Relaxed structures: IrSn

Films of IrSn with (11-20) faces were cut to different thicknesses. Each has the bulk's composition, and bare surfaces. The in-plane lattice was held at the bulk's, and all atoms relaxed.

IrSn (P63/mmc), relaxed in PBE (GPAW):
{"group": "P6_3/mmc", "cell": {"a": 4.026, "c": 5.647}, "sites": [["Ir", "2a", 0, 0, 0], ["Sn", "2d", "1/3", "2/3", 0.75]]}

The (11-20) surface of IrSn (P63/mmc), 4.0 Å film, relaxed in PBE (GPAW):
8
Lattice="5.6458 0 0 0 6.9736 0 0 0 15.0177" pbc="T T F"
Ir 0 3.487 6.419
Ir 2.823 3.487 6.548
Sn 1.375 1.268 6.752
Sn 4.27 5.706 6.752
Sn 4.27 2.219 8.266
Sn 1.375 4.755 8.266
Ir 2.823 0 8.47
Ir 0 0 8.599

The (11-20) surface of IrSn (P63/mmc), 6.1 Å film, relaxed in PBE (GPAW):
12
Lattice="5.6458 0 0 0 6.9736 0 0 0 17.0355" pbc="T T F"
Ir 0 3.487 6.506
Ir 2.823 3.487 6.506
Sn 1.411 1.264 6.622
Sn 4.234 5.71 6.622
Ir 0 0 8.518
Ir 2.823 0 8.518
Sn 4.234 2.404 8.518
Sn 1.411 4.57 8.518
Sn 1.411 1.264 10.413
Sn 4.234 5.71 10.413
Ir 0 3.487 10.53
Ir 2.823 3.487 10.529

The (11-20) surface of IrSn (P63/mmc), 8.1 Å film, relaxed in PBE (GPAW):
16
Lattice="5.6458 0 0 0 6.9736 0 0 0 19.0532" pbc="T T F"
Ir 0 3.487 6.491
Ir 2.823 3.487 6.491
Sn 1.411 1.268 6.647
Sn 4.234 5.705 6.647
Sn 4.234 2.371 8.448
Sn 1.411 4.603 8.448
Ir 0 0 8.528
Ir 2.823 0 8.528
Ir 0 3.487 10.525
Ir 2.823 3.487 10.525
Sn 1.411 1.116 10.606
Sn 4.234 5.857 10.606
Sn 4.234 2.218 12.407
Sn 1.411 4.755 12.407
Ir 0 0 12.562
Ir 2.823 0 12.562
